Relaxed structures: Al3AsSb2

In Al3AsSb2, one Al atom in 12 (site 4 of 6) was replaced by Mg, Si or Zn. All runs used one cell of 24 atoms, in which the atoms and the lattice relaxed.

Al3AsSb2 (Pm), relaxed in r2SCAN:
{"group": "Pm", "cell": {"a": 7.368, "b": 4.251, "c": 10.405, "beta": 90.02}, "sites": [["Al", "1a", 0.0143, 0, 0.9904], ["Al", "1a", 0.3306, 0, 0.3221], ["Al", "1a", 0.6809, 0, 0.6755], ["Al", "1b", 0.1549, 0.5, 0.6721], ["Al", "1b", 0.4854, 0.5, 0.0099], ["Al", "1b", 0.8345, 0.5, 0.33], ["As", "1a", 0.0045, 0, 0.7501], ["As", "1a", 0.3301, 0, 0.0824], ["Sb", "1a", 0.665, 0, 0.418], ["Sb", "1b", 0.1672, 0.5, 0.4169], ["Sb", "1b", 0.497, 0.5, 0.7562], ["Sb", "1b", 0.8356, 0.5, 0.0763]]}

Al3AsSb2 (Pm), relaxed in PBEsol:
{"group": "Pm", "cell": {"a": 7.35, "b": 4.242, "c": 10.375, "beta": 90.0}, "sites": [["Al", "1a", 0.0144, 0, 0.9903], ["Al", "1a", 0.3306, 0, 0.3221], ["Al", "1a", 0.6809, 0, 0.6757], ["Al", "1b", 0.1549, 0.5, 0.6721], ["Al", "1b", 0.4854, 0.5, 0.0101], ["Al", "1b", 0.8344, 0.5, 0.3299], ["As", "1a", 0.0048, 0, 0.7499], ["As", "1a", 0.3302, 0, 0.0823], ["Sb", "1a", 0.6648, 0, 0.4182], ["Sb", "1b", 0.1673, 0.5, 0.417], ["Sb", "1b", 0.4969, 0.5, 0.7562], ["Sb", "1b", 0.8356, 0.5, 0.076]]}

Mg substituting for Al (site 4 of 6) in Al3AsSb2 (Pm), 1 in 12, relaxed in r2SCAN:
24
Lattice="-7.3849 -4.2734 -0.0704 7.3849 -4.2734 0.0704 0.0996 -4.2734 10.4381" pbc="T T T"
Al -7.304 -4.305 0.035
Al 0.081 -4.241 0.105
Sb -3.673 -6.41 2.532
As 0.032 -8.632 2.568
Sb 3.709 -6.41 2.605
As 0.032 -4.188 2.568
Al -2.313 -4.237 3.32
Mg 1.056 -6.41 3.404
Al 5.072 -4.31 3.39
Al 1.139 -2.137 3.386
Sb -2.392 -8.553 6.024
Sb -6.057 -6.41 6.009
Sb -2.392 -4.267 6.024
Sb 1.374 -6.41 6.172
Al -1.139 -6.41 6.95
Al -1.137 -10.683 6.995
Al -4.862 -8.536 7.081
Al 2.523 -8.558 7.152
Sb -1.111 -10.683 9.639
As 2.537 -8.552 9.638
As -4.848 -8.541 9.568
Sb -1.147 -6.41 9.584
Al 3.66 -10.683 10.413
Al 3.684 -6.41 10.394

Mg substituting for Al (site 4 of 6) in Al3AsSb2 (Pm), 1 in 12, relaxed in PBEsol:
24
Lattice="-7.3624 -4.2609 -0.0731 7.3624 -4.2609 0.0731 0.1034 -4.2609 10.4096" pbc="T T T"
Al -7.283 -4.297 0.027
Al 0.079 -4.225 0.101
Sb -3.66 -6.391 2.525
As 0.033 -8.609 2.559
Sb 3.676 -6.391 2.609
As 0.033 -4.173 2.559
Al -2.309 -4.219 3.307
Mg 1.031 -6.391 3.402
Al 5.054 -4.302 3.38
Al 1.14 -2.13 3.381
Sb -2.379 -8.526 6
Sb -6.031 -6.391 5.988
Sb -2.379 -4.256 6
Sb 1.39 -6.391 6.151
Al -1.12 -6.391 6.924
Al -1.128 -10.652 6.976
Al -4.838 -8.507 7.063
Al 2.525 -8.537 7.137
As -4.828 -8.515 9.544
Sb -1.103 -10.652 9.615
As 2.534 -8.528 9.617
Sb -1.146 -6.391 9.552
Al 3.653 -10.652 10.393
Al 3.675 -6.391 10.366

Si substituting for Al (site 4 of 6) in Al3AsSb2 (Pm), 1 in 12, relaxed in r2SCAN:
24
Lattice="-7.3397 -4.2909 0.0059 7.3397 -4.2909 -0.0059 -0.0084 -4.2909 10.3431" pbc="T T T"
Al -7.229 -4.298 0.117
Al 0.111 -4.284 0.111
Sb -3.676 -6.436 2.54
Sb 3.615 -6.436 2.526
As 0.054 -8.61 2.611
As 0.054 -4.262 2.611
Si 1.09 -6.436 3.346
Al -2.345 -8.586 3.364
Al -2.345 -4.287 3.364
Al 1.137 -2.145 3.386
Sb -2.454 -8.597 6.03
Sb -6.105 -6.436 6.039
Sb 1.215 -6.436 5.975
Sb -2.454 -4.276 6.03
Al -1.208 -10.727 6.949
Al -1.239 -6.436 6.917
Al -4.921 -8.585 6.993
Al 2.419 -8.579 6.987
As -4.926 -8.598 9.486
As 2.414 -8.565 9.48
Sb -1.197 -10.727 9.583
Sb -1.216 -6.436 9.573
Al 3.522 -10.727 10.216
Al 3.558 -6.436 10.241

Si substituting for Al (site 4 of 6) in Al3AsSb2 (Pm), 1 in 12, relaxed in PBEsol:
24
Lattice="-7.3183 -4.2809 0.0098 7.3183 -4.2809 -0.0098 -0.0138 -4.2809 10.3051" pbc="T T T"
Al -7.204 -4.284 0.124
Al 0.115 -4.278 0.114
Sb -3.67 -6.421 2.531
Sb 3.602 -6.421 2.512
As 0.062 -8.574 2.61
As 0.062 -4.269 2.61
Al -2.338 -8.563 3.349
Si 1.09 -6.421 3.336
Al -2.338 -4.28 3.349
Al 1.131 -2.14 3.372
Sb 1.201 -6.421 5.948
Sb -2.453 -8.578 6.008
Sb -6.091 -6.421 6.018
Sb -2.453 -4.265 6.008
Al -1.209 -10.702 6.926
Al -1.246 -6.421 6.901
Al -4.913 -8.567 6.965
Al 2.405 -8.557 6.955
As 2.403 -8.544 9.441
As -4.916 -8.58 9.451
Sb -1.199 -10.702 9.553
Sb -1.216 -6.421 9.555
Al 3.501 -10.702 10.166
Al 3.54 -6.421 10.196

Zn substituting for Al (site 4 of 6) in Al3AsSb2 (Pm), 1 in 12, relaxed in r2SCAN:
24
Lattice="-7.3528 -4.2347 -0.0407 7.3528 -4.2347 0.0407 0.0573 -4.2347 10.4224" pbc="T T T"
Al -7.256 -4.247 0.095
Al 0.096 -4.222 0.136
Sb -3.679 -6.352 2.535
As 0.061 -8.47 2.606
Sb 3.634 -6.352 2.585
As 0.061 -4.234 2.606
Al -2.307 -4.208 3.335
Zn 1.115 -6.352 3.396
Al 5.046 -4.261 3.376
Al 1.125 -2.117 3.387
Sb -2.426 -8.469 6.027
Sb -6.072 -6.352 6.021
Sb 1.303 -6.352 6.027
Sb -2.426 -4.236 6.027
Al -1.167 -10.587 6.996
Al -1.15 -6.352 6.972
Al -4.893 -8.482 7.068
Al 2.459 -8.457 7.109
Sb -1.153 -10.587 9.628
As -4.875 -8.469 9.552
As 2.477 -8.47 9.593
Sb -1.166 -6.352 9.605
Al 3.609 -10.587 10.372
Al 3.623 -6.352 10.359

Zn substituting for Al (site 4 of 6) in Al3AsSb2 (Pm), 1 in 12, relaxed in PBEsol:
24
Lattice="-7.3288 -4.2214 -0.0415 7.3288 -4.2214 0.0415 0.0585 -4.2214 10.3927" pbc="T T T"
Al -7.232 -4.235 0.097
Al 0.097 -4.208 0.138
Sb -3.667 -6.332 2.532
As 0.069 -8.434 2.606
Sb 3.608 -6.332 2.58
As 0.069 -4.231 2.606
Al -2.3 -4.191 3.321
Zn 1.109 -6.332 3.383
Al 5.029 -4.252 3.362
Al 1.119 -2.111 3.378
Sb -2.42 -8.444 6.004
Sb -6.045 -6.332 6.001
Sb 1.3 -6.332 5.992
Sb -2.42 -4.221 6.004
Al -1.16 -10.554 6.977
Al -4.879 -8.461 7.048
Al -1.144 -6.332 6.95
Al 2.45 -8.425 7.089
As -4.857 -8.443 9.526
Sb -1.146 -10.554 9.605
As 2.472 -8.443 9.567
Sb -1.161 -6.332 9.578
Al 3.6 -10.554 10.343
Al 3.612 -6.332 10.333
